Orthorhombic Cs2La2ZnCdSe6 from first principles

This crystal was modelled from CsLaCdTe3 (Cmcm) by replacing 50% of the Cd by Zn in an ordered pattern, then replacing Te by Se.

How was it computed?
The geometry is from r2SCAN (our DFT code, 500 eV cutoff) under symmetry constraints. Single-point runs followed with the hybrid HSE06 (our DFT code). Values from PBEsol (our DFT code) follow a separate relaxation.

Computing times, on virtual CPUs of a shared AMD EPYC server
Method | k-points | One run
r2SCAN (our DFT code) | 6×6×2 | 2.8 min on 1 CPU
PBEsol (our DFT code) | 6×6×2 | 86 s on 1 CPU
r2SCAN+D4 (our DFT code) | 6×6×2 | 98 s on 1 CPU
LMBJ (VASP) | 6×6×2 | not given
ωB97X (VASP) | 3×3×1 | not given
HSE06 (our DFT code) | 3×3×1 | 1.7 min on 1 CPU
One run is the wall time to compute the 12-atom cell from scratch, at fixed geometry with those k-points, plus any analysis of its bands, orbitals and charges, which differs between methods.

Where are the atoms?
data_Cs2La2ZnCdSe6
_symmetry_space_group_name_H-M 'Amm2'
_symmetry_Int_Tables_number 38
_cell_length_a 11.579
_cell_length_b 4.399
_cell_length_c 16.009
_cell_angle_alpha 90
_cell_angle_beta 90
_cell_angle_gamma 90
loop_
_atom_site_label
_atom_site_fract_x
_atom_site_fract_y
_atom_site_fract_z
Zn1 0.5 0 0.5387
Cd1 0 0 0.4607
Se1 0.5 0 0.9472
Se2 0 0 0.0611
Se3 0.1935 0 0.3769
Se4 0.3212 0 0.6181
Cs1 0.5 0 0.2587
Cs2 0 0 0.7437
La1 0.2524 0 0.9999

What does the calculation predict?
Property | r2SCAN | HSE06 | PBEsol
Band gap (eV) | 2.61 | 3.06 | 2.08
Formation energy (eV/atom) | −1.677 | n/a | −1.417
Volume per atom (Å³) | 33.98 | n/a | 32.38
Mean static permittivity | 11.0 | n/a | 11.6
Bulk modulus (GPa) | n/a | n/a | 22
Harmonic-mean electron mass (m_e) | 0.320 | n/a | 0.275

In r2SCAN the gap is direct; the valence edge is mainly Se p. ωB97X typically makes a semiconductor's gap 4.2 eV too wide. The hybrid ωB97X in the program VASP disagrees on the band gap, giving 7.61 eV.

What is known of its stability?
At 0 K, r2SCAN finds no imaginary vibration at the zone centre.